Relaxed structures: CoPt

The outermost plane of Co on both faces of a (11-20) film of CoPt was replaced by Fe, Ni or Ir. The film has 12 atoms in its cell. They relaxed, at the in-plane lattice that an earlier step gave it.

A (11-20) film of CoPt, about 8 Å thick ({110} on the underlying cubic axes), spin-polarized, relaxed in PBE:
12
Lattice="4.5806 0.0004 0 -1.598 4.4046 0 0 0 19.7585" pbc="T T F"
Pt 2.29 0 6.51
Co -0.799 2.202 6.796
Co 0 0 7.843
Pt 1.491 2.203 7.784
Pt 2.29 0 9.196
Co -0.799 2.202 9.245
Co 0 0 10.513
Pt 1.491 2.203 10.563
Co -0.799 2.202 11.915
Pt 2.29 0 11.974
Co 0 0 12.962
Pt 1.491 2.203 13.248

A (11-20) film of CoPt, about 8 Å thick ({110} on the underlying cubic axes), with Fe for the outermost Co, spin-polarized, relaxed in PBE:
12
Lattice="4.5806 0.0004 0 -1.598 4.4046 0 0 0 19.7348" pbc="T T F"
Pt 2.29 0 6.509
Fe -0.799 2.202 6.703
Pt 1.491 2.203 7.768
Co 0 0 7.87
Pt 2.29 0 9.195
Co -0.799 2.202 9.197
Co 0 0 10.538
Pt 1.491 2.203 10.539
Co -0.799 2.202 11.865
Pt 2.29 0 11.966
Fe 0 0 13.032
Pt 1.491 2.203 13.225

A (11-20) film of CoPt, about 8 Å thick ({110} on the underlying cubic axes), with Ni for the outermost Co, spin-polarized, relaxed in PBE:
12
Lattice="4.5806 0.0004 0 -1.598 4.4046 0 0 0 19.7348" pbc="T T F"
Pt 2.29 0 6.52
Ni -0.799 2.202 6.725
Pt 1.491 2.203 7.78
Co 0 0 7.89
Pt 2.29 0 9.189
Co -0.799 2.202 9.21
Co 0 0 10.525
Pt 1.491 2.203 10.546
Co -0.799 2.202 11.845
Pt 2.29 0 11.955
Ni 0 0 13.01
Pt 1.491 2.203 13.215

A (11-20) film of CoPt, about 8 Å thick ({110} on the underlying cubic axes), with Ir for the outermost Co, spin-polarized, relaxed in PBE:
12
Lattice="4.5806 0.0004 0 -1.598 4.4046 0 0 0 19.7348" pbc="T T F"
Pt 2.29 0 6.424
Ir -0.799 2.202 6.712
Co 0 0 7.818
Pt 1.491 2.203 7.752
Pt 2.29 0 9.182
Co -0.799 2.202 9.28
Co 0 0 10.454
Pt 1.491 2.203 10.553
Co -0.799 2.202 11.917
Pt 2.29 0 11.983
Ir 0 0 13.023
Pt 1.491 2.203 13.311
